Crystal record: InGa5AsBi5 (P3m1)

This crystal was modelled from InAl5AsSb5 (P3m1; itself made from AlSb by substitution) by replacing Al by Ga, then replacing Sb by Bi.

How was it computed?
VASP relaxed the cell in r2SCAN, with PBE PAW potentials (Ga_d, As, In_d, Bi_d), a 450 eV cutoff, Gaussian smearing of 0.1 eV. A copy was also relaxed with PBEsol (VASP) and the machine-learned potential PET-MAD-S 1.6.

Computing times, on virtual CPUs of a shared AMD EPYC server
Method | k-points | One run
r2SCAN (VASP) | 9×9×2 | not given
r2SCAN (GPAW) | 9×9×2 | 4.2 min on 8 CPUs
PBEsol (VASP) | 9×9×2 | not given
rSCAN (VASP) | 9×9×2 | not given
TASK (VASP) | 9×9×2 | not given
HSE06 (VASP) | 8×8×2 | not given
PET-MAD-S 1.6 | n/a | under 1 s on 1 CPU
One run is the wall time to compute the 12-atom cell from scratch, at fixed geometry with those k-points, plus any analysis of its bands, orbitals and charges, which differs between methods. HSE06 (VASP) takes its exact exchange from every second k-point along each axis.

The density of states is a broadened average over interpolated bands, and can be 20% or more from the value at the Fermi level itself.

What does the calculation predict?
Property | r2SCAN | PBEsol | PET-MAD-S 1.6
Formation energy (eV/atom) | −0.083 | 0.013 | −0.088
Volume per atom (Å³) | 31.40 | 31.09 | 31.43
Bulk modulus (GPa) | n/a | n/a | 45
Density of states within 0.4 eV of E_F (states/eV per atom) | 0.07 | 0.11 | n/a

It has no band gap in r2SCAN. It has none in HSE06 either.

What is known of its stability?
At 0 K, PET-MAD-S 1.6 finds no imaginary vibration in a supercell of 48 atoms.

Where are the atoms?
The crystal is trigonal (P3m1). Its primitive cell in POSCAR format:
InGa5AsBi5
1.0
0 2.2312 -3.8646
0 2.2312 3.8646
21.8474 0 0
Ga As In Bi
5 1 1 5
Direct
0 0 0.0011
0.6667 0.3333 0.3281
0 0 0.496
0.3333 0.6667 0.6643
0.6667 0.3333 0.8327
0.6667 0.3333 0.2152
0.3333 0.6667 0.1776
0.3333 0.6667 0.0435
0 0 0.3706
0.3333 0.6667 0.5386
0.6667 0.3333 0.7069
0 0 0.8753